Orthorhombic Sc2Pd2ZnAu from first principles

This crystal was derived from ScPdAg (I4mm) by replacing 50% of the Ag by Au in an ordered pattern, then replacing Ag by Zn.

The geometry is from r2SCAN (500 eV cutoff) under symmetry constraints. Values from the hybrid HSE06, PBEsol and the machine-learned potential PET-MAD-S 1.6 follow a separate relaxation.

Computing times, on virtual CPUs of a shared AMD EPYC server
Method | k-points | One run
r2SCAN | 8×9×9 | 2.1 min on 1 CPU
PBEsol | 8×9×9 | 88 s on 1 CPU
r2SCAN+SOC | 8×9×9 | 2.7 min on 2 CPUs
HSE06 | 7×7×7 | 98 s on 4 CPUs
HSE12s | 7×7×7 | 1.9 min on 4 CPUs
PET-MAD-S 1.6 | n/a | under 1 s on 1 CPU
One run is the wall time to compute the 6-atom cell from scratch, at fixed geometry with those k-points, plus any analysis of its bands, orbitals and charges, which differs between methods.

HSE06 tends to make a metal's bands too wide and its moments too large, so a GGA is often nearer to measurement. The density of states is a broadened average over interpolated bands, and can be 20% or more from the value at the Fermi level itself.

data_Sc2Pd2ZnAu
_symmetry_space_group_name_H-M 'Amm2'
_symmetry_Int_Tables_number 38
_cell_length_a 4.839
_cell_length_b 4.869
_cell_length_c 8.697
_cell_angle_alpha 90
_cell_angle_beta 90
_cell_angle_gamma 90
loop_
_atom_site_label
_atom_site_fract_x
_atom_site_fract_y
_atom_site_fract_z
Sc1 0 0 0.0002
Sc2 0.5 0 0.4892
Pd1 0 0 0.6662
Pd2 0.5 0 0.1432
Zn1 0.5 0 0.8126
Au1 0 0 0.3332

At 0 K, r2SCAN finds no imaginary vibration at the zone centre, though PET-MAD-S 1.6 finds a vibration that is very soft or unstable.

Formation energy (eV/atom): r2SCAN gives −0.825, HSE06 gives −0.906, PBEsol gives −0.794, PET-MAD-S 1.6 gives −0.804
Volume per atom (Å³): r2SCAN gives 17.08, HSE06 gives 17.24, PBEsol gives 16.66, PET-MAD-S 1.6 gives 17.11
Bulk modulus (GPa): PBEsol gives 130, PET-MAD-S 1.6 gives 105
Density of states at E_F (states/eV per atom): r2SCAN gives 0.44, HSE06 gives 0.38, PBEsol gives 0.46
Shear modulus (GPa): PBEsol gives 46, PET-MAD-S 1.6 gives 39
Debye temperature from elasticity (K): PBEsol gives 289, PET-MAD-S 1.6 gives 269

It has no band gap in r2SCAN. It has none in HSE06 or HSE12s either.